Crystal record: HfNbO4 (Pmmn)

This crystal was derived from HfZrO4 (Pmmn; itself made from ZrO2 by substitution) by replacing Zr by Nb.

PBE: plane-wave DFT, gave the structure
MACE-MPA-0: machine-learned potential, relaxed for itself
r2SCAN: meta-GGA DFT, relaxed for itself

Computing times, on virtual CPUs of a shared Intel Xeon (Granite Rapids) server
Method | k-points | One run
PBE | 8×8×3 | 65 s on 1 CPU
r2SCAN | 8×8×3 | 45 s on 1 CPU
MACE-MPA-0 | n/a | under 1 s on 1 CPU
One run is the wall time to compute the 12-atom cell from scratch, at fixed geometry with those k-points, plus any analysis of its bands, orbitals and charges, which differs between methods.

Method | Formation energy (eV/atom) | Volume per atom (Å³) | Highest phonon at Γ (cm⁻¹)
PBE | −2.839 | 11.11 | 661
MACE-MPA-0 | −3.080 | 11.13 | 669
r2SCAN | −3.142 | 10.84 | n/a

It has no band gap in PBE, and the states at the Fermi level are mainly Nb d.

At 0 K, PBE finds it unstable, with imaginary vibration at the zone centre (down to 315i cm⁻¹).

The crystal is orthorhombic (Pmmn). Its primitive cell in extended XYZ format, in Å:
12
Lattice="3.592 0 0 0 3.5745 0 0 0 10.3845" pbc="T T T"
O 0 1.787 8.132
O 0 1.787 0.308
O 1.796 0 10.077
O 1.796 0 7.531
O 0 1.787 2.853
O 0 1.787 5.49
O 1.796 0 4.894
O 1.796 0 2.253
Nb 1.796 1.787 9.095
Nb 0 0 1.29
Hf 0 0 6.514
Hf 1.796 1.787 3.871